Co5Mo3 (P4/mmm)

This crystal was modelled from W5Mo3 (P4/mmm) by replacing W by Co.

How was it computed?
Our DFT code relaxed the cell in r2SCAN, with our DFT code's soft PAW datasets, plane waves to 500 eV, Gaussian smearing of 0.1 eV. A copy was also relaxed with PBEsol (our DFT code).

Computing times, on virtual CPUs of a shared AMD EPYC server
Method | k-points | One run
r2SCAN (our DFT code) | 13×13×3 | 2.3 min on 1 CPU
PBEsol (our DFT code) | 13×13×3 | 73 s on 1 CPU
r2SCAN+SOC (VASP) | 13×13×3 | not given
LAK (VASP) | 13×13×3 | not given
MS-B86bl (VASP) | 13×13×3 | not given
One run is the wall time to compute the 8-atom cell from scratch, at fixed geometry with those k-points, plus any analysis of its bands, orbitals and charges, which differs between methods.

A machine-learned potential finds that this structure, once disturbed, distorts and gains at least 107 meV per atom. r2SCAN tends to overstate a metal's moments. Bulk Co5Mo3 was computed with parallel spins. At its relaxed geometry under PBEsol, the lower of two antiparallel starts ends about 40 meV per magnetic atom lower, so the moment, gap and stability given are not the ground state's. That test may not hold for r2SCAN, which finds much larger moments. A review of the runs doubts the spin moment per atom and volume per atom from PBEsol (our DFT code), as the run may have ended in a false, metastable or unconverged electronic or spin state.

What does the calculation predict?
Formation energy (eV/atom): r2SCAN gives 0.159, PBEsol gives 0.125
Spin moment per atom (μB): r2SCAN gives 0.86, PBEsol gives 0.10
Volume per atom (Å³): r2SCAN gives 12.59, PBEsol gives 12.13
Bulk modulus (GPa): r2SCAN gives 219

It has no band gap in r2SCAN, and the states at the Fermi level are mainly Co d and Mo d. The hybrid HSE06 in our DFT code has no result, as it relaxes the crystal to another structure.

What is known of its stability?
At 0 K, the machine-learned potential SevenNet-l3i5 finds it unstable, with imaginary vibration in a supercell of 32 atoms (down to 103i cm⁻¹). In r2SCAN it is unstable against its elements.

Where are the atoms?
{"space_group": "P4/mmm (No. 123)", "abc_angstrom": [3.047, 3.047, 10.85], "angles": [90, 90, 90], "sites": [["Mo", "1b", 0, 0, 0.5], ["Mo", "2h", 0.5, 0.5, 0.1351], ["Co", "1a", 0, 0, 0], ["Co", "2g", 0, 0, 0.2581], ["Co", "2h", 0.5, 0.5, 0.3732]]}